Relaxed structures: ScNiP

Films of ScNiP with (001) faces were cut to different thicknesses. Each has the bulk's composition, and bare surfaces. The in-plane lattice was held at the bulk's, and all atoms relaxed.

The (001) surface of ScNiP (Pnma), 3.5 Å film, relaxed in r2SCAN (VASP):
6
Lattice="6.3337 0 0 0 3.734 0 0 0 15.5859" pbc="T T F"
Sc 0.092 0.933 6.593
P 4.618 2.8 6.939
Ni 3.966 0.933 7.754
Ni 2.367 2.8 7.831
P 1.716 0.933 8.647
Sc 6.241 2.8 8.993

The (001) surface of ScNiP (Pnma), 3.5 Å film, relaxed in PBEsol (VASP):
6
Lattice="6.2689 0 0 0 3.7016 0 0 0 15.5859" pbc="T T F"
Sc 0.123 0.925 6.606
P 4.572 2.776 6.916
Ni 3.933 0.925 7.772
Ni 2.336 2.776 7.814
P 1.697 0.925 8.67
Sc 6.146 2.776 8.98

The (001) surface of ScNiP (Pnma), 7.0 Å film, relaxed in r2SCAN (VASP):
12
Lattice="6.3337 0 0 0 3.734 0 0 0 19.0897" pbc="T T F"
Sc 0.016 0.933 6.533
P 4.547 2.8 6.95
Ni 2.354 2.8 7.534
Ni 4.135 0.933 8.244
P 1.723 0.933 8.569
Sc 6.227 2.8 9.031
Sc 3.06 2.8 10.059
P 4.889 0.933 10.521
Ni 0.968 0.933 10.845
Ni 5.521 2.8 11.555
P 1.38 2.8 12.14
Sc 3.182 0.933 12.557

The (001) surface of ScNiP (Pnma), 7.0 Å film, relaxed in PBEsol (VASP):
12
Lattice="6.2689 0 0 0 3.7016 0 0 0 19.0897" pbc="T T F"
Sc 0.044 0.925 6.552
P 4.502 2.776 6.948
Ni 2.321 2.776 7.533
Ni 4.079 0.925 8.241
P 1.705 0.925 8.597
Sc 6.156 2.776 9.027
Sc 3.022 2.776 10.063
P 4.839 0.925 10.492
Ni 0.944 0.925 10.849
Ni 5.455 2.776 11.557
P 1.368 2.776 12.142
Sc 3.179 0.925 12.538

The (001) surface of ScNiP (Pnma), 10.5 Å film, relaxed in r2SCAN (VASP):
18
Lattice="6.3337 0 0 0 3.734 0 0 0 22.5935" pbc="T T F"
Sc 0.022 0.933 6.519
P 4.566 2.8 6.926
Ni 2.358 2.8 7.514
Ni 4.107 0.933 8.202
P 1.708 0.933 8.557
Sc 6.193 2.8 9.062
Sc 3.061 2.8 10.018
P 4.876 0.933 10.476
Ni 0.904 0.933 10.84
Ni 5.43 2.8 11.753
P 1.458 2.8 12.117
Sc 3.273 0.933 12.575
Sc 0.141 0.933 13.532
P 4.626 2.8 14.037
Ni 2.226 2.8 14.391
Ni 3.976 0.933 15.08
P 1.768 0.933 15.668
Sc 6.311 2.8 16.074

The (001) surface of ScNiP (Pnma), 10.5 Å film, relaxed in PBEsol (VASP):
18
Lattice="6.2689 0 0 0 3.7016 0 0 0 22.5935" pbc="T T F"
Sc 0.052 0.925 6.545
P 4.52 2.776 6.933
Ni 2.325 2.776 7.523
Ni 4.058 0.925 8.21
P 1.694 0.925 8.593
Sc 6.126 2.776 9.063
Sc 3.028 2.776 10.033
P 4.826 0.925 10.468
Ni 0.886 0.925 10.849
Ni 5.383 2.776 11.745
P 1.443 2.776 12.125
Sc 3.241 0.925 12.56
Sc 0.143 0.925 13.53
P 4.575 2.776 14.001
Ni 2.211 2.776 14.384
Ni 3.944 0.925 15.071
P 1.749 0.925 15.661
Sc 6.217 2.776 16.048

The (001) surface of ScNiP (Pnma), 14.0 Å film, relaxed in r2SCAN (VASP):
24
Lattice="6.3337 0 0 0 3.734 0 0 0 26.0973" pbc="T T F"
Sc 0.017 0.933 6.51
P 4.563 2.8 6.917
Ni 2.358 2.8 7.506
Ni 4.103 0.933 8.197
P 1.708 0.933 8.551
Sc 6.192 2.8 9.051
Sc 3.062 2.8 10.01
P 4.869 0.933 10.47
Ni 0.914 0.933 10.827
Ni 5.453 2.8 11.711
P 1.469 2.8 12.112
Sc 3.293 0.933 12.601
Sc 0.127 0.933 13.496
P 4.636 2.8 13.986
Ni 2.286 2.8 14.386
Ni 4.081 0.933 15.27
P 1.702 0.933 15.627
Sc 6.229 2.8 16.088
Sc 3.025 2.8 17.046
P 4.874 0.933 17.546
Ni 0.937 0.933 17.9
Ni 5.525 2.8 18.591
P 1.397 2.8 19.181
Sc 3.184 0.933 19.587

The (001) surface of ScNiP (Pnma), 14.0 Å film, relaxed in PBEsol (VASP):
24
Lattice="6.2689 0 0 0 3.7016 0 0 0 26.0973" pbc="T T F"
Sc 0.046 0.925 6.545
P 4.518 2.776 6.934
Ni 2.326 2.776 7.524
Ni 4.054 0.925 8.215
P 1.693 0.925 8.596
Sc 6.125 2.776 9.062
Sc 3.029 2.776 10.032
P 4.82 0.925 10.47
Ni 0.895 0.925 10.845
Ni 5.397 2.776 11.716
P 1.452 2.776 12.126
Sc 3.26 0.925 12.593
Sc 0.125 0.925 13.505
P 4.586 2.776 13.972
Ni 2.263 2.776 14.381
Ni 4.03 0.925 15.253
P 1.685 0.925 15.627
Sc 6.163 2.776 16.065
Sc 2.99 2.776 17.035
P 4.827 0.925 17.502
Ni 0.92 0.925 17.883
Ni 5.46 2.776 18.573
P 1.383 2.776 19.164
Sc 3.181 0.925 19.552
